Relaxed structures: InAs

The amount of Si in InAs was varied, by putting it in place of one In atom in cells of 54, 32 and 16 atoms. In each cell the atoms and the lattice relaxed.

Si substituting for In in InAs (F-43m), 3.7% Si, relaxed in PBE:
{"group": "F-43m", "cell": {"a": 18.523}, "sites": [["As", "4c", 0.25, 0.25, 0.25], ["As", "16e", 0.0768, 0.0768, 0.9232], ["As", "16e", 0.0835, 0.0835, 0.5835], ["As", "24g", 0.0828, 0.25, 0.75], ["As", "48h", 0.0833, 0.0833, 0.2504], ["In", "16e", 0.1668, 0.1668, 0.3332], ["In", "16e", 0.167, 0.167, 0.667], ["In", "24f", 0, 0, 0.3339], ["In", "48h", 0.001, 0.1655, 0.1655], ["Si", "4a", 0, 0, 0]]}

Si substituting for In in InAs (F-43m), 6.25% Si, relaxed in PBE:
{"group": "I-43m", "cell": {"a": 12.334}, "sites": [["As", "8c", 0.1146, 0.1146, 0.8854], ["As", "24g", 0.1232, 0.3729, 0.6271], ["In", "6b", 0, 0, 0.5], ["In", "24g", 0.0032, 0.2471, 0.2471], ["Si", "2a", 0, 0, 0]]}

Si substituting for In in InAs (F-43m), 12.5% Si, relaxed in PBE:
{"group": "F-43m", "cell": {"a": 12.289}, "sites": [["As", "16e", 0.1177, 0.1177, 0.8823], ["As", "16e", 0.1247, 0.1247, 0.3753], ["In", "4b", 0, 0, 0.5], ["In", "24g", 0.001, 0.25, 0.25], ["Si", "4a", 0, 0, 0]]}
